Computed properties of HfZrB2 (P4/mmm)

This crystal was built from HfZrC2 (P4/mmm; itself made from HfC by substitution) by replacing C by B.

Structure relaxed by PBE in the program GPAW. Relaxed separately: the machine-learned potential PET-MAD-S 1.6, r2SCAN (VASP) and PBEsol (Quantum ESPRESSO).

Computing times, on virtual CPUs of a shared server
Method | k-points | One run
PBE (GPAW) | 11×11×8 | 58 s on 2 CPUs
PBEsol (Quantum ESPRESSO) | 11×11×8 | not given
r2SCAN (VASP) | 11×11×8 | not given
PET-MAD-S 1.6 | n/a | under 1 s on 1 CPU
One run is the wall time to compute the 4-atom cell from scratch, at fixed geometry with those k-points, plus any analysis of its bands, orbitals and charges, which differs between methods.

The density of states is a broadened average over interpolated bands, and can be 20% or more from the value at the Fermi level itself. PBE: This metal's shear constants change too much with the k-mesh or smearing to give. The Fermi velocity is from interpolated bands, which at times puts it 10 to 20% too low.

The crystal is tetragonal (P4/mmm). Its primitive cell in POSCAR format:
HfZrB2
1.0
3.4438 0 0
0 3.4438 0
0 0 4.8675
B Zr Hf
2 1 1
Direct
0 0 0.5
0.5 0.5 0
0.5 0.5 0.5
0 0 0

Property | PBE | PET-MAD-S 1.6 | r2SCAN | PBEsol
Formation energy (eV/atom) | −0.400 | −0.466 | −0.453 | −0.412
Volume per atom (Å³) | 14.43 | 14.43 | 14.41 | 14.06
Bulk modulus (GPa) | 168 | 158 | n/a | n/a
Density of states at E_F (states/eV per atom) | 0.57 | n/a | 0.54 | 0.56
Highest phonon at Γ (cm⁻¹) | 542 | 477 | n/a | n/a
Mean Fermi velocity (10⁵ m/s) | 6.4 | n/a | 6.9 | 6.6

It has no band gap in PBE, and the states at the Fermi level are mainly Hf d, Zr d and B p.

At 0 K, PBE finds no imaginary vibration at the zone centre.